SrZnSbH (P3m1)

The starting structure is a calculated one from the Alexandria database (agm005180750).

Method
We optimised the atoms and lattice with plane-wave r2SCAN in VASP, keeping the symmetry. For comparison we relaxed it with the hybrid HSE06 (VASP).

Computing times, on virtual CPUs of a shared Intel Xeon server
Method | k-points | One run
r2SCAN (VASP) | 7×7×6 | not given
TASK (GPAW) | 7×7×6 | 62 s on 2 CPUs
HLE17 (VASP) | 7×7×6 | not given
DD-r2SCANH (VASP) | 4×4×3 | not given
HSE06 (VASP) | 4×4×3 | not given
One run is the wall time to compute the 4-atom cell from scratch, at fixed geometry with those k-points, plus any analysis of its bands, orbitals and charges, which differs between methods. One run of DD-r2SCANH (VASP) leaves out the run for its permittivity. Semilocal runs correct the energies, forces and stresses of HSE06 (VASP) for a coarse k-mesh, and a single run's time leaves them out.

Spin-orbit coupling is left out of the gap, though the crystal holds Sb. A mobility here is the drift mobility that phonons alone allow, with no impurities, defects or alloy disorder; a Hall mobility can be 0.6 to 2 times that. It is from the Boltzmann equation at the r2SCAN geometry, with bands fitted to a separate HSE06 run and spin–orbit coupling added. The phonons and couplings are PBEsol's, as the program for them takes no meta-GGA. The phonons are adjusted to match the speeds of sound and zone-centre vibrations of r2SCAN (VASP), and PBEsol's permittivity is lowered by a rule tuned to measured ones. In tests with r2SCAN the mobility was 0.7 to 1.2 times the highest measured one for the purest crystals (Si, Ge, GaAs and InP). Across 33 crystals this ratio was typically 1.3, as it was with PBEsol, and between 0.8 and 5 in four cases out of five. A change of under about 10% can be numerical. The HSE06 k-mesh is coarse, which can put its gap about 0.05 eV off.

Structure
The crystal is trigonal (P3m1). Its primitive cell in extended XYZ format, in Å:
4
Lattice="4.442 0 0 -2.221 3.8469 0 0 0 5.0227" pbc="T T T"
H 0 2.565 0.351
Zn 0 2.565 2.045
Sr 0 0 5.014
Sb 2.221 1.282 2.729

Stability
At 0 K, r2SCAN finds no imaginary vibration at the zone centre.

Properties
Band gap (eV): r2SCAN gives 1.53, HSE06 gives 1.77
Formation energy (eV/atom): r2SCAN gives −0.749, HSE06 gives −0.701
Volume per atom (Å³): r2SCAN gives 21.46, HSE06 gives 21.59
Electron mobility at 300 K (mean over directions), in cm²/(V s): r2SCAN gives 190

In r2SCAN the gap is indirect. LDA in the program GPAW disagrees on the volume per atom, giving 19.70 Å³. Local-orbital LDA in the program SIESTA disagrees on the volume per atom, giving 19.86 Å³.